TiW2MoCo8 (P3m1)

The starting structure is that of TaMoCo4 (P-3m1), with Ta replaced by equal parts of Ti and W and half of the Mo replaced by W in one ordered arrangement.

VASP relaxed the cell in r2SCAN, with PBE PAW potentials (Ti_sv, Co, Mo_sv, W_sv), a 500 eV cutoff, Gaussian smearing of 0.1 eV. A copy was also relaxed with PBEsol (VASP) and the machine-learned potential PET-OMat-S.

Computing times, on virtual CPUs of a shared AMD EPYC server
Method | k-points | One run
r2SCAN (VASP) | 8×8×5 | not given
PBEsol (VASP) | 8×8×5 | not given
PET-OMat-S | n/a | under 1 s on 1 CPU
PBEsol+DMFT (w2dynamics) | 8×8×4 | 19 min on 16 CPUs
One run is the wall time to compute the 12-atom cell from scratch, at fixed geometry with those k-points, plus any analysis of its bands, orbitals and charges, which differs between methods. DMFT's k-points and times are for primitive cells, which can have fewer atoms, and one run covers its bands and all the iterations of its loop.

r2SCAN tends to overstate a metal's moments. The density of states is a broadened average over interpolated bands, and can be 20% or more from the value at the Fermi level itself. The spins were started parallel, and another order may lie lower.

The crystal is trigonal (P3m1). Its primitive cell in POSCAR format:
TiW2MoCo8
1.0
4.7106 0 0
-2.3553 4.0795 0
0 0 7.6665
Ti Co Mo W
1 8 1 2
Direct
0.3333 0.6667 0.061
0 0 0.4996
0 0 0.9995
0.8294 0.1706 0.2497
0.8294 0.6589 0.2497
0.3411 0.1706 0.2497
0.1703 0.8297 0.7502
0.1703 0.3407 0.7502
0.6593 0.8297 0.7502
0.3333 0.6667 0.4457
0.6667 0.3333 0.5602
0.6667 0.3333 0.9341

Property | r2SCAN | PBEsol | PET-OMat-S
Formation energy (eV/atom) | 0.003 | −0.103 | −0.058
Spin moment per atom (μB) | 1.17 | 0.10 | n/a
Volume per atom (Å³) | 12.28 | 11.60 | 12.06
Bulk modulus (GPa) | n/a | n/a | 206
Density of states within 0.4 eV of E_F (states/eV per atom) | 1.10 | 1.50 | n/a

It has no band gap in r2SCAN, and the states at the Fermi level are mainly Co d. In Quantum ESPRESSO, PBEsol converged to another spin state. Dynamical mean-field theory (PBEsol+DMFT in w2dynamics; U = 7.3 eV and J = 0.88 eV on Co d; U = 3.2 eV and J = 0.53 eV on Mo d; U = 3.7 eV and J = 0.57 eV on Ti d) describes the paramagnet at 600 K. Such results depend on U and J. The paramagnet is a Fermi liquid. It has a mass enhancement of 1.5 and no large unscreened d moment.

At 0 K, PET-OMat-S finds it unstable, with imaginary vibration at the zone centre (down to 30i cm⁻¹).